Computed properties of NbSn3S8 (Pm)

This crystal was derived from TiSn3S8 (Pm; itself made from SnS2 by substitution) by replacing Ti by Nb.

VASP relaxed the cell in rev-vdW-DF2, with PBE PAW potentials (S, Nb_sv, Sn_d), a 450 eV cutoff, Gaussian smearing of 0.1 eV.

Computing times, on virtual CPUs of a shared server
Method | k-points | One run
rev-vdW-DF2 (VASP) | 5×8×3 | 2.4 min on 8 CPUs
r2SCAN (VASP) | 5×8×3 | 4.8 min on 4 CPUs
One run is the wall time to compute the 12-atom cell from scratch, at fixed geometry with those k-points, plus any analysis of its bands, orbitals and charges, which differs between methods.

The density of states is a broadened average over interpolated bands, and can be 20% or more from the value at the Fermi level itself. The orbitals' densities at the program's own Fermi level add up to more than the rev-vdW-DF2 density of states. Two such values in three are over 10% too low, and some by half. The formation energy's elemental references include the S8 molecule.

Monoclinic, Pm (No. 6), with a = 6.436 Å, b = 3.623 Å, c = 11.630 Å, β = 90.3°
S 1a (0.834, 0, 0.7517), 1b (0.669, 1/2, 0.2510), 1b (0.977, 1/2, 0.0077), 1b (0.996, 1/2, 0.4953), 1b (0.332, 1/2, 0.7520), 1a (0.156, 0, 0.2469), 1a (0.536, 0, 0.9995), 1a (0.496, 0, 0.4959)
Nb 1a (0.841, 0, 0.1435)
Sn 1b (0.665, 1/2, 0.6243), 1a (0.164, 0, 0.6238), 1b (0.334, 1/2, 0.1084)

Property | rev-vdW-DF2
Formation energy (eV/atom) | −0.644
Volume per atom (Å³) | 22.59
Density of states within 0.4 eV of E_F (states/eV per atom) | 0.18

It has no band gap in rev-vdW-DF2, and the states at the Fermi level are mainly Nb d and S p.